Monoclinic Ge3Sn3Si2 from first principles

Ge3Sn3Si2 was built from Ge3Si5 (Cm; itself made from Si by substitution) by replacing 60% of the Si by Sn in an ordered pattern.

How was it computed?
Structure relaxed by PBE in our DFT code. Relaxed separately: the machine-learned potential PET-MAD-S 1.6.

Computing times, on virtual CPUs of a shared Intel Xeon (Granite Rapids) server
Method | k-points | One run
PBE (our DFT code) | 9×9×4 | 3.1 min on 2 CPUs
r2SCAN (VASP) | 9×9×4 | not given
PET-MAD-S 1.6 | n/a | under 1 s on 1 CPU
One run is the wall time to compute the 8-atom cell from scratch, at fixed geometry with those k-points, plus any analysis of its bands, orbitals and charges, which differs between methods.

The density of states is a broadened average over interpolated bands, and can be 20% or more from the value at the Fermi level itself.

Where are the atoms?
The crystal is monoclinic (Cm). Its primitive cell in extended XYZ format, in Å:
8
Lattice="5.2751 -2.1296 0.0018 5.2751 2.1296 0.0018 0.0034 0 10.3021" pbc="T T T"
Sn 8.444 0 10.187
Sn 7.322 0 5.186
Sn 10.505 0 1.908
Si 1.662 0 10.179
Si 5.342 0 3.419
Ge 5.342 0 7.046
Ge 3.643 0 5.182
Ge 10.507 0 8.422

What does the calculation predict?
Property | PBE | PET-MAD-S 1.6
Formation energy (eV/atom) | 0.158 | 0.187
Volume per atom (Å³) | 28.93 | 27.96
Bulk modulus (GPa) | n/a | 54
Density of states within 0.4 eV of E_F (states/eV per atom) | 0.09 | n/a

It has no band gap in PBE.

What is known of its stability?
At 0 K, PET-MAD-S 1.6 finds no imaginary vibration in a supercell of 32 atoms. In PBE it is unstable against its elements.